Relaxed structures: YLuO3

In YLuO3, every Y atom was replaced by Sc or La. Each began in the structure of YLuO3, and the atoms and the lattice relaxed within its symmetry.

ScLuO3 (R-3c), unstable to distortion according to a learned potential, relaxed in PBEsol (VASP):
{"group": "R-3c", "cell": {"a": 5.631, "c": 14.436}, "sites": [["Lu", "6b", 0, 0, 0], ["O", "18e", 0, 0.349, 0.75], ["Sc", "6a", 0, 0, 0.25]]}

ScLuO3 (R-3c), held on the lattice of YLuO3, relaxed in PBEsol (VASP):
{"group": "R-3c", "cell": {"a": 5.808, "c": 14.158}, "sites": [["Lu", "6b", 0, 0, 0], ["O", "18e", 0, 0.3442, 0.25], ["Sc", "6a", 0, 0, 0.25]]}
